Relaxed structures: Mg2ScSn

One point defect at a time was put into Mg2ScSn: Sc vacancy; Sn vacancy; Sc-on-Sn antisite. The perfect cell has 32 atoms. Its lattice was held, and the atoms relaxed.

A neutral Sc vacancy in Mg2ScSn (P4/mmm), 32-atom cell, relaxed in r2SCAN (VASP):
{"group": "I4/mmm", "cell": {"a": 12.319, "c": 9.126}, "sites": [["Mg", "16k", 0.1255, 0.3745, 0.25], ["Mg", "16m", 0.1215, 0.1215, 0.2355], ["Sc", "2b", 0, 0, 0.5], ["Sc", "4c", 0, 0.5, 0], ["Sc", "8h", 0.2466, 0.2466, 0.5], ["Sn", "8i", 0, 0.2537, 0], ["Sn", "8j", 0, 0.2484, 0.5]]}

A neutral Sc vacancy in Mg2ScSn (P4/mmm), 32-atom cell, relaxed in PBEsol (VASP):
{"group": "I4/mmm", "cell": {"a": 12.223, "c": 9.096}, "sites": [["Mg", "16k", 0.1255, 0.3745, 0.25], ["Mg", "16m", 0.1217, 0.1217, 0.2365], ["Sc", "2b", 0, 0, 0.5], ["Sc", "4c", 0, 0.5, 0], ["Sc", "8h", 0.2469, 0.2469, 0.5], ["Sn", "8i", 0, 0.2534, 0], ["Sn", "8j", 0, 0.2485, 0.5]]}

A neutral Sn vacancy in Mg2ScSn (P4/mmm), 32-atom cell, relaxed in r2SCAN (VASP):
{"group": "I4/mmm", "cell": {"a": 12.319, "c": 9.126}, "sites": [["Mg", "16k", 0.1251, 0.3749, 0.25], ["Mg", "16m", 0.1233, 0.1233, 0.2476], ["Sc", "8i", 0, 0.2549, 0], ["Sc", "8j", 0, 0.2486, 0.5], ["Sn", "2b", 0, 0, 0.5], ["Sn", "4c", 0, 0.5, 0], ["Sn", "8h", 0.2483, 0.2483, 0]]}

A neutral Sn vacancy in Mg2ScSn (P4/mmm), 32-atom cell, relaxed in PBEsol (VASP):
{"group": "I4/mmm", "cell": {"a": 12.223, "c": 9.096}, "sites": [["Mg", "16k", 0.1251, 0.3749, 0.25], ["Mg", "16m", 0.1233, 0.1233, 0.2466], ["Sc", "8i", 0, 0.2556, 0], ["Sc", "8j", 0, 0.2484, 0.5], ["Sn", "2b", 0, 0, 0.5], ["Sn", "4c", 0, 0.5, 0], ["Sn", "8h", 0.2486, 0.2486, 0]]}

A neutral Sc-on-Sn antisite in Mg2ScSn (P4/mmm), 32-atom cell, relaxed in r2SCAN (VASP):
{"group": "I4/mmm", "cell": {"a": 12.319, "c": 9.126}, "sites": [["Mg", "16k", 0.1241, 0.3759, 0.25], ["Mg", "16m", 0.1248, 0.1248, 0.2474], ["Sc", "2a", 0, 0, 0], ["Sc", "8i", 0, 0.2539, 0], ["Sc", "8j", 0, 0.2506, 0.5], ["Sn", "2b", 0, 0, 0.5], ["Sn", "4c", 0, 0.5, 0], ["Sn", "8h", 0.2498, 0.2498, 0.5]]}

A neutral Sc-on-Sn antisite in Mg2ScSn (P4/mmm), 32-atom cell, relaxed in PBEsol (VASP):
{"group": "I4/mmm", "cell": {"a": 12.223, "c": 9.096}, "sites": [["Mg", "16k", 0.1241, 0.3759, 0.25], ["Mg", "16m", 0.1247, 0.1247, 0.2475], ["Sc", "2a", 0, 0, 0], ["Sc", "8i", 0, 0.2541, 0], ["Sc", "8j", 0, 0.2505, 0.5], ["Sn", "2b", 0, 0, 0.5], ["Sn", "4c", 0, 0.5, 0], ["Sn", "8h", 0.25, 0.25, 0.5]]}
